CaEu2Al3Ge3 (P63/mmc)

The starting structure is that of CaAlSi (P63/mmc), with the Ca on one of its sites replaced by Eu, and Si replaced by Ge.

VASP relaxed the atoms and the lattice in PBE+U, with PBE PAW potentials (Al, Ca_pv, Ge_d, Eu), a 520 eV cutoff, Gaussian smearing of 0.1 eV, U = 6 eV on Eu f and 7×7×1 k-points along the computed cell's own vectors. The spins are collinear and spin–orbit coupling is left out, so no moment has an orbital part. An atom's moment is the part within a sphere round it, so the atoms' moments needn't add up to the cell's. In a test, a search of spin orders like the one below ended with antiparallel spins for three in four known antiferromagnets, and with parallel ones for seven in eight ferromagnets.

Computing times, on virtual CPUs of a shared Intel Xeon server
Method | k-points | Work | Runs | Total CPU time
PBE+U (VASP) | 7×7×1 | 1 cell of 18 atoms, relaxed | 8 | 15 h
A total includes any relaxation, mostly from another method's geometry, and further runs for band edges, spin states, other properties or references, whose cells and meshes can differ.

The PBE+U formation energy is against the pure elements, each relaxed by the same method, and has no fitted corrections. In a test on known compounds, such values lay typically 0.05 eV per atom from measured enthalpies, and over 0.18 in one case of ten. It doesn't show whether the crystal is stable against other compounds.

The crystal is hexagonal (P63/mmc). Its 18-atom cell in POSCAR format:
CaEu2Al3Ge3
1.0
4.2902 0 0
-2.1451 3.7154 0
0 0 27.2324
Al Ca Ge Eu
6 2 6 4
Direct
0.6667 0.3333 0.9101
0.6667 0.3333 0.75
0.6667 0.3333 0.5899
0.3333 0.6667 0.4101
0.3333 0.6667 0.25
0.3333 0.6667 0.0899
0 0 0.5
0 0 0
0.6667 0.3333 0.0737
0.6667 0.3333 0.4263
0.6667 0.3333 0.25
0.3333 0.6667 0.75
0.3333 0.6667 0.5737
0.3333 0.6667 0.9263
0 0 0.8338
0 0 0.3338
0 0 0.6662
0 0 0.1662

Spin moments in μB, in the same order of atoms:
PBE+U: 0.00 0.00 0.00 0.00 0.00 0.00 0.00 0.00 0.01 0.01 0.02 −0.02 −0.01 −0.01 6.72 −6.72 6.72 −6.72

Net spin moment of the 18-atom cell: PBE+U gives 0.00 μB
Formation energy: PBE+U gives −0.490 eV/atom
Volume: PBE+U gives 24.12 Å³ per atom

In PBE+U the state given has antiparallel spins that cancel, and no gap or one of under 0.1 eV. Its spins started with sizes of 7 μB on Eu. The crystal was first relaxed from a start with parallel spins, and two other patterns of signs were then tried at that geometry. The lower lay 2 meV per atom of Eu below the first state, so it was relaxed in its turn and is the one given. The first had parallel spins, with a net moment of 28.41 μB for this cell. So small a difference leaves the true order open. The relaxation kept the symmetry of the atoms and their starting spins. Any distortions of under 0.02 Å were then averaged out.